Relaxed structures: ScGa2AlN4

Biaxial strain was applied to ScGa2AlN4 in the (100) plane. Positive strain is tensile. The atoms and the rest of the lattice relaxed, so that the only stress is the imposed one.

ScGa2AlN4 (P-42m), relaxed in r2SCAN (VASP):
{"group": "P-42m", "cell": {"a": 4.59, "c": 4.525}, "sites": [["Al", "1a", 0, 0, 0], ["Ga", "2f", 0, 0.5, 0.5], ["N", "4n", 0.2351, 0.2351, 0.2525], ["Sc", "1d", 0.5, 0.5, 0]]}

ScGa2AlN4 (P-42m), -0.8% biaxial strain in the (100) plane, relaxed in r2SCAN (VASP):
{"group": "P222", "cell": {"a": 4.489, "b": 4.553, "c": 4.634}, "sites": [["Al", "1a", 0, 0, 0], ["Ga", "1e", 0.5, 0.5, 0], ["Ga", "1f", 0.5, 0, 0.5], ["N", "4u", 0.2525, 0.2351, 0.7649], ["Sc", "1g", 0, 0.5, 0.5]]}

ScGa2AlN4 (P-42m), -0.8% biaxial strain in the (100) plane, relaxed in PBEsol (Quantum ESPRESSO):
{"group": "P222", "cell": {"a": 4.479, "b": 4.543, "c": 4.624}, "sites": [["Al", "1a", 0, 0, 0], ["Ga", "1e", 0.5, 0.5, 0], ["Ga", "1f", 0.5, 0, 0.5], ["N", "4u", 0.2525, 0.2365, 0.7635], ["Sc", "1g", 0, 0.5, 0.5]]}

ScGa2AlN4 (P-42m), -1.6% biaxial strain in the (100) plane, relaxed in r2SCAN (VASP):
{"group": "P222", "cell": {"a": 4.452, "b": 4.517, "c": 4.675}, "sites": [["Al", "1a", 0, 0, 0], ["Ga", "1e", 0.5, 0.5, 0], ["Ga", "1f", 0.5, 0, 0.5], ["N", "4u", 0.2525, 0.235, 0.7649], ["Sc", "1g", 0, 0.5, 0.5]]}

ScGa2AlN4 (P-42m), -1.6% biaxial strain in the (100) plane, relaxed in PBEsol (Quantum ESPRESSO):
{"group": "P222", "cell": {"a": 4.443, "b": 4.506, "c": 4.667}, "sites": [["Al", "1a", 0, 0, 0], ["Ga", "1e", 0.5, 0.5, 0], ["Ga", "1f", 0.5, 0, 0.5], ["N", "4u", 0.2524, 0.2365, 0.7635], ["Sc", "1g", 0, 0.5, 0.5]]}

ScGa2AlN4 (P-42m), -2.4% biaxial strain in the (100) plane, relaxed in r2SCAN (VASP):
{"group": "P222", "cell": {"a": 4.416, "b": 4.48, "c": 4.715}, "sites": [["Al", "1a", 0, 0, 0], ["Ga", "1e", 0.5, 0.5, 0], ["Ga", "1f", 0.5, 0, 0.5], ["N", "4u", 0.2525, 0.235, 0.765], ["Sc", "1g", 0, 0.5, 0.5]]}

ScGa2AlN4 (P-42m), -2.4% biaxial strain in the (100) plane, relaxed in PBEsol (Quantum ESPRESSO):
{"group": "P222", "cell": {"a": 4.407, "b": 4.469, "c": 4.709}, "sites": [["Al", "1a", 0, 0, 0], ["Ga", "1e", 0.5, 0.5, 0], ["Ga", "1f", 0.5, 0, 0.5], ["N", "4u", 0.2524, 0.2364, 0.7636], ["Sc", "1g", 0, 0.5, 0.5]]}

ScGa2AlN4 (P-42m), -2.4% biaxial strain in the (100) plane, other dimensions held, relaxed in r2SCAN (VASP):
{"group": "P222", "cell": {"a": 4.416, "b": 4.48, "c": 4.59}, "sites": [["Al", "1a", 0, 0, 0], ["Ga", "1e", 0.5, 0.5, 0], ["Ga", "1f", 0.5, 0, 0.5], ["N", "4u", 0.2529, 0.2347, 0.7652], ["Sc", "1g", 0, 0.5, 0.5]]}

ScGa2AlN4 (P-42m), -2.4% biaxial strain in the (100) plane, other dimensions held, relaxed in PBEsol (Quantum ESPRESSO):
{"group": "P222", "cell": {"a": 4.407, "b": 4.469, "c": 4.579}, "sites": [["Al", "1a", 0, 0, 0], ["Ga", "1e", 0.5, 0.5, 0], ["Ga", "1f", 0.5, 0, 0.5], ["N", "4u", 0.2529, 0.2362, 0.7638], ["Sc", "1g", 0, 0.5, 0.5]]}
